Computed properties of TaW2Cr2 (I4/mmm)

TaW2Cr2 was built from TaW2Mo2 (I4/mmm; itself made from Mo by substitution) by replacing Mo by Cr.

Method
Structure relaxed by PBE in the program Quantum ESPRESSO. Relaxed separately: the machine-learned potential MACE-MPA-0 and LDA (VASP).

Computing times, on virtual CPUs of a shared server
Method | k-points | One run
PBE (Quantum ESPRESSO) | 11×11×11 | 2.1 min on 8 CPUs
LDA (VASP) | 11×11×11 | not given
MACE-MPA-0 | n/a | under 1 s on 1 CPU
One run is the wall time to compute the 5-atom cell from scratch, at fixed geometry with those k-points, plus any analysis of its bands, orbitals and charges, which differs between methods.

The density of states is a broadened average over interpolated bands, and can be 20% or more from the value at the Fermi level itself. The properties listed below are for a state with no moment on Cr.

Properties
Formation energy (eV/atom): PBE gives 0.069, MACE-MPA-0 gives 0.049, LDA gives 0.079
Volume per atom (Å³): PBE gives 14.85, MACE-MPA-0 gives 14.88, LDA gives 14.06
Bulk modulus (GPa): MACE-MPA-0 gives 291
Density of states at E_F (states/eV per atom): PBE gives 0.45, LDA gives 0.49

It has no band gap in PBE, and the states at the Fermi level are mainly Cr d and W d.

Stability
At 0 K, MACE-MPA-0 finds no imaginary vibration in a supercell of 80 atoms. In PBE it is unstable against its elements.

Structure
data_TaW2Cr2
_symmetry_space_group_name_H-M 'I4/mmm'
_symmetry_Int_Tables_number 139
_cell_length_a 3.085
_cell_length_b 3.085
_cell_length_c 15.604
_cell_angle_alpha 90
_cell_angle_beta 90
_cell_angle_gamma 90
loop_
_atom_site_label
_atom_site_fract_x
_atom_site_fract_y
_atom_site_fract_z
Cr1 0 0 0.2036
Ta1 0 0 0
W1 0 0 0.3893